Relaxed structures: NbCoGe

Films of NbCoGe with (010) faces were cut to different thicknesses. Each has the bulk's composition, and bare surfaces. The in-plane lattice was held at the bulk's, and all atoms relaxed.

NbCoGe (Pnma), relaxed in r2SCAN+rVV10:
{"group": "Pnma", "cell": {"a": 6.296, "b": 3.72, "c": 7.083}, "sites": [["Co", "4c", 0.1385, 0.25, 0.4374], ["Ge", "4c", 0.2306, 0.75, 0.6175], ["Nb", "4c", 0.0204, 0.25, 0.8156]]}

The (010) surface of NbCoGe (Pnma), 3.7 Å film, relaxed in r2SCAN:
12
Lattice="7.0993 0 0 0 6.3142 0 0 0 14.8571" pbc="T T F"
Ge 4.253 1.395 6.054
Ge 6.396 4.552 6.054
Co 6.631 2.134 6.746
Co 4.017 5.291 6.746
Nb 2.204 2.961 6.946
Nb 1.346 6.118 6.946
Nb 5.753 0.196 7.911
Nb 4.896 3.353 7.911
Co 3.082 1.023 8.111
Co 0.468 4.18 8.111
Ge 0.703 1.762 8.803
Ge 2.847 4.919 8.803

The (010) surface of NbCoGe (Pnma), 3.7 Å film, relaxed in PBEsol:
12
Lattice="7.0775 0 0 0 6.2703 0 0 0 14.8571" pbc="T T F"
Ge 4.27 1.395 6.049
Ge 6.346 4.531 6.049
Co 6.627 2.121 6.755
Co 3.989 5.256 6.755
Nb 2.204 2.94 6.938
Nb 1.334 6.076 6.938
Nb 5.743 0.195 7.919
Nb 4.873 3.33 7.919
Co 3.088 1.014 8.103
Co 0.45 4.149 8.103
Ge 0.732 1.74 8.808
Ge 2.807 4.875 8.808

The (010) surface of NbCoGe (Pnma), 3.7 Å film, relaxed in r2SCAN+rVV10:
12
Lattice="7.0835 0 0 0 6.2965 0 0 0 14.8571" pbc="T T F"
Ge 4.243 1.389 6.053
Ge 6.382 4.537 6.053
Co 6.62 2.124 6.744
Co 4.005 5.273 6.744
Nb 2.193 2.957 6.942
Nb 1.348 6.106 6.942
Nb 5.735 0.191 7.915
Nb 4.89 3.339 7.915
Co 3.078 1.024 8.113
Co 0.463 4.172 8.113
Ge 0.701 1.759 8.804
Ge 2.841 4.907 8.804

The (010) surface of NbCoGe (Pnma), 5.6 Å film, relaxed in r2SCAN:
18
Lattice="7.0993 0 0 0 6.3142 0 0 0 16.7142" pbc="T T F"
Ge 4.114 1.451 6.217
Ge 6.535 4.608 6.217
Co 6.375 2.285 6.551
Nb 1.922 3.127 6.619
Co 4.274 5.442 6.551
Nb 1.627 6.284 6.619
Co 3.041 0.954 8.357
Ge 0.571 1.655 8.357
Nb 4.994 3.053 8.357
Co 0.508 4.111 8.357
Ge 2.979 4.812 8.357
Nb 5.655 6.21 8.357
Nb 1.922 3.127 10.095
Nb 1.627 6.284 10.095
Co 6.375 2.285 10.163
Co 4.274 5.442 10.163
Ge 4.114 1.451 10.497
Ge 6.535 4.608 10.497

The (010) surface of NbCoGe (Pnma), 5.6 Å film, relaxed in PBEsol:
18
Lattice="7.0775 0 0 0 6.2703 0 0 0 16.7142" pbc="T T F"
Ge 4.107 1.434 6.229
Ge 6.509 4.569 6.229
Co 6.368 2.245 6.553
Nb 1.939 3.108 6.636
Co 4.248 5.38 6.553
Nb 1.6 6.243 6.636
Co 3.035 0.976 8.357
Ge 0.578 1.661 8.357
Nb 4.966 3.041 8.357
Co 0.504 4.111 8.357
Ge 2.96 4.796 8.357
Nb 5.65 6.176 8.357
Nb 1.939 3.108 10.078
Nb 1.6 6.243 10.078
Co 6.368 2.245 10.161
Co 4.248 5.38 10.161
Ge 4.107 1.434 10.485
Ge 6.509 4.569 10.485

The (010) surface of NbCoGe (Pnma), 5.6 Å film, relaxed in r2SCAN+rVV10:
18
Lattice="7.0835 0 0 0 6.2965 0 0 0 16.7142" pbc="T T F"
Ge 4.111 1.45 6.219
Ge 6.515 4.598 6.219
Co 6.372 2.277 6.552
Nb 1.926 3.116 6.621
Co 4.253 5.425 6.552
Nb 1.616 6.264 6.621
Co 3.042 0.95 8.357
Ge 0.574 1.651 8.357
Nb 4.982 3.048 8.357
Co 0.5 4.098 8.357
Ge 2.968 4.799 8.357
Nb 5.643 6.196 8.357
Nb 1.926 3.116 10.093
Nb 1.616 6.264 10.093
Co 6.372 2.277 10.162
Co 4.253 5.425 10.162
Ge 4.111 1.45 10.495
Ge 6.515 4.598 10.495

The (010) surface of NbCoGe (Pnma), 7.4 Å film, relaxed in r2SCAN:
24
Lattice="7.0993 0 0 0 6.3142 0 0 0 18.5712" pbc="T T F"
Ge 4.088 1.417 6.211
Ge 6.561 4.574 6.211
Nb 1.936 3.092 6.563
Nb 1.613 6.249 6.563
Co 6.569 2.157 6.703
Co 4.08 5.314 6.703
Nb 5.762 0.148 8.034
Nb 4.887 3.305 8.034
Co 3.083 0.802 8.339
Co 0.467 3.959 8.339
Ge 0.881 1.618 8.502
Ge 2.668 4.776 8.502
Ge 4.431 1.539 10.069
Ge 6.218 4.696 10.069
Co 6.632 2.355 10.232
Co 4.017 5.512 10.232
Nb 2.213 3.009 10.537
Nb 1.337 6.166 10.537
Co 3.019 1.001 11.869
Co 0.531 4.158 11.869
Nb 5.486 0.065 12.008
Nb 5.163 3.222 12.008
Ge 0.538 1.74 12.36
Ge 3.012 4.898 12.36

The (010) surface of NbCoGe (Pnma), 7.4 Å film, relaxed in PBEsol:
24
Lattice="7.0775 0 0 0 6.2703 0 0 0 18.5712" pbc="T T F"
Ge 4.095 1.412 6.226
Ge 6.521 4.547 6.226
Nb 1.935 3.073 6.574
Nb 1.604 6.208 6.574
Co 6.556 2.135 6.714
Co 4.06 5.27 6.714
Nb 5.759 0.152 8.062
Nb 4.857 3.287 8.062
Co 3.086 0.81 8.339
Co 0.452 3.945 8.339
Ge 0.892 1.609 8.505
Ge 2.647 4.744 8.505
Ge 4.43 1.526 10.066
Ge 6.186 4.661 10.066
Co 6.625 2.325 10.232
Co 3.991 5.46 10.232
Nb 2.22 2.983 10.509
Nb 1.319 6.118 10.509
Co 3.018 1 11.858
Co 0.521 4.135 11.858
Nb 5.473 0.062 11.997
Nb 5.143 3.197 11.997
Ge 0.556 1.723 12.345
Ge 2.983 4.858 12.345

The (010) surface of NbCoGe (Pnma), 7.4 Å film, relaxed in r2SCAN+rVV10:
24
Lattice="7.0835 0 0 0 6.2965 0 0 0 18.5712" pbc="T T F"
Ge 4.086 1.411 6.216
Ge 6.539 4.56 6.216
Nb 1.935 3.086 6.564
Nb 1.607 6.234 6.564
Co 6.557 2.149 6.707
Co 4.068 5.297 6.707
Nb 5.753 0.145 8.046
Nb 4.873 3.293 8.046
Co 3.079 0.804 8.34
Co 0.463 3.953 8.34
Ge 0.882 1.616 8.502
Ge 2.66 4.765 8.502
Ge 4.423 1.532 10.069
Ge 6.202 4.68 10.069
Co 6.62 2.344 10.231
Co 4.005 5.492 10.231
Nb 2.211 3.004 10.525
Nb 1.331 6.152 10.525
Co 3.016 0.999 11.864
Co 0.526 4.148 11.864
Nb 5.477 0.063 12.008
Nb 5.149 3.211 12.008
Ge 0.545 1.737 12.356
Ge 2.997 4.885 12.356
